Computed properties of MgBi2Te4 (R-3m)

The starting structure is a calculated one, made by putting other elements into a structure from the Materials Project or the Crystallography Open Database and relaxing it with the learned potential PET-OMat.

Structure relaxed by r2SCAN+D3(BJ) in the program VASP. Also run on that structure: G0W0@r2SCAN (VASP). Relaxed separately: rev-vdW-DF2 (VASP).

Computing times, on virtual CPUs of a shared Intel Xeon server
Method | k-points | One run
r2SCAN+D3(BJ) (VASP) | 6×6×6 | 3.3 min on 2 CPUs
rev-vdW-DF2 (VASP) | 6×6×6 | 3.6 min on 1 CPU
r2SCAN+rVV10 (VASP) | 6×6×6 | 4.7 min on 4 CPUs
HSE06+D3(BJ) (VASP) | 4×4×4 | 9.2 min on 16 CPUs
DD-r2SCANH (VASP) | 4×4×4 | 5 min on 16 CPUs
G0W0@r2SCAN (VASP) | 4×4×4 | 49 min on 16 CPUs
evGW0@PBEsol (VASP) | 4×4×4 | 44 min on 16 CPUs
One run is the wall time to compute the 7-atom cell from scratch, at fixed geometry with those k-points, plus any analysis of its bands, orbitals and charges, which differs between methods. One run of DD-r2SCANH (VASP) leaves out the run for its permittivity.

The G0W0@r2SCAN gap is rough, as its basis and k-mesh aren't fully converged. Spin-orbit coupling is left out of the properties listed below, though the crystal holds Bi and Te.

The crystal is trigonal (R-3m). Its primitive cell in POSCAR format:
MgBi2Te4
1.0
2.1716 3.7613 0
-2.1716 3.7613 0
0 -2.5075 13.8843
Mg Te Bi
1 4 2
Direct
0 0 0
0.1303 0.1303 0.391
0.8697 0.8697 0.609
0.2949 0.2949 0.8848
0.7051 0.7051 0.1152
0.4224 0.4224 0.2672
0.5776 0.5776 0.7328

Mg has 6 Te at 2.97 Å; Bi has 6 Te at 3.04 to 3.28 Å.

Property | r2SCAN+D3(BJ) | G0W0@r2SCAN | rev-vdW-DF2
Band gap (eV) | 1.02 | 1.22 | 0.52
Formation energy (eV/atom) | −0.474 | n/a | −0.405
Volume per atom (Å³) | 32.40 | n/a | 32.42
Bulk modulus (GPa) | 33 | n/a | 35
Harmonic-mean hole mass (m_e) | 0.34 | n/a | n/a
Shear modulus (GPa) | 19 | n/a | 20

In r2SCAN+D3(BJ) the gap is direct; the valence edge is mainly Te p; the conduction edge is mainly Bi p and Te s. The self-consistent evGW0@PBEsol in the program VASP gives a band gap of 1.09 eV.

At 0 K, optPBE-vdW in the program VASP finds no imaginary vibration at the zone centre.